Relaxed structures: LaCo2

In LaCo2, one Co atom in 16 was replaced by Al, Fe or Ni. All runs used one cell of 24 atoms, in which the atoms and the lattice relaxed.

LaCo2 (Fd-3m), spin-polarized, relaxed in PBEsol:
{"group": "Fd-3m", "origin": 2, "cell": {"a": 7.142}, "sites": [["Co", "16c", 0, 0, 0], ["La", "8b", 0.125, 0.125, 0.625]]}

LaCo2 (Fd-3m), spin-polarized, relaxed in HSE06 (doubtful):
{"group": "Fd-3m", "origin": 2, "cell": {"a": 7.562}, "sites": [["Co", "16c", 0, 0, 0], ["La", "8b", 0.125, 0.125, 0.625]]}

Al substituting for Co in LaCo2 (Fd-3m), 1 in 16, spin-polarized, relaxed in PBEsol:
{"group": "R-3m", "cell": {"a": 10.334, "c": 12.047}, "sites": [["Al", "3a", 0, 0, 0], ["Co", "9e", 0, 0.5, 0], ["Co", "18g", 0, 0.2489, 0.5], ["Co", "18h", 0.086, 0.1721, 0.1663], ["La", "6c", 0, 0, 0.3743], ["La", "18h", 0.0093, 0.5047, 0.3729]]}

Al substituting for Co in LaCo2 (Fd-3m), 1 in 16, spin-polarized, relaxed in HSE06 (doubtful):
{"group": "R-3m", "cell": {"a": 11.052, "c": 13.035}, "sites": [["Al", "3a", 0, 0, 0], ["Co", "9e", 0, 0.5, 0], ["Co", "18g", 0, 0.2513, 0.5], ["Co", "18h", 0.0903, 0.1806, 0.1659], ["La", "6c", 0, 0, 0.3731], ["La", "18h", 0.0116, 0.5058, 0.3699]]}

Fe substituting for Co in LaCo2 (Fd-3m), 1 in 16, spin-polarized, relaxed in PBEsol:
{"group": "R-3m", "cell": {"a": 10.267, "c": 12.056}, "sites": [["Co", "9e", 0, 0.5, 0], ["Co", "18g", 0, 0.2485, 0.5], ["Co", "18h", 0.0846, 0.1692, 0.1635], ["Fe", "3a", 0, 0, 0], ["La", "6c", 0, 0, 0.3725], ["La", "18h", 0.0041, 0.5021, 0.3731]]}

Ni substituting for Co in LaCo2 (Fd-3m), 1 in 16, spin-polarized, relaxed in PBEsol:
{"group": "R-3m", "cell": {"a": 10.1, "c": 12.354}, "sites": [["Co", "9e", 0, 0.5, 0], ["Co", "18g", 0, 0.2499, 0.5], ["Co", "18h", 0.0831, 0.1663, 0.1683], ["La", "6c", 0, 0, 0.3757], ["La", "18h", 0.0006, 0.5003, 0.375], ["Ni", "3a", 0, 0, 0]]}
